Relaxed structures: Ti2CoAl3

The amount of Zn in Ti2CoAl3 was varied, by putting it in place of one Al atom (next to 8 Al, 1 Co and 4 Ti) in cells of 24 and 12 atoms. In each cell the atoms and the lattice relaxed.

Zn substituting for Al (next to 8 Al, 1 Co and 4 Ti) in Ti2CoAl3 (P4mm), 8.33% Zn, spin-polarized, relaxed in PBEsol (VASP):
{"group": "I4mm", "cell": {"a": 5.709, "c": 21.132}, "sites": [["Al", "2a", 0, 0, 0.8453], ["Al", "4b", 0, 0.5, 0.3447], ["Al", "8c", 0.2457, 0.2457, 0.4333], ["Al", "8c", 0.2479, 0.2479, 0.0635], ["Co", "2a", 0, 0, 0.498], ["Co", "2a", 0, 0, 0.9923], ["Co", "4b", 0, 0.5, 0.4948], ["Ti", "2a", 0, 0, 0.1585], ["Ti", "2a", 0, 0, 0.6581], ["Ti", "4b", 0, 0.5, 0.158], ["Ti", "8c", 0.25, 0.25, 0.2553], ["Zn", "2a", 0, 0, 0.3446]]}

Zn substituting for Al (next to 8 Al, 1 Co and 4 Ti) in Ti2CoAl3 (P4mm), 16.7% Zn, spin-polarized, relaxed in PBEsol (VASP):
12
Lattice="-2.8135 2.8135 0 -2.8135 -2.8135 0 2.8135 0 10.8476" pbc="T T T"
Al -1.407 -1.407 1.381
Al -1.407 1.407 1.381
Ti -2.813 0 3.433
Ti 0 0 3.439
Ti -1.407 -1.407 5.503
Ti -1.407 1.407 5.503
Al -2.813 0 7.464
Zn 0 0 7.473
Al -1.407 -1.407 9.409
Al -1.407 1.407 9.409
Co -2.813 0 10.761
Co 0 0 10.777
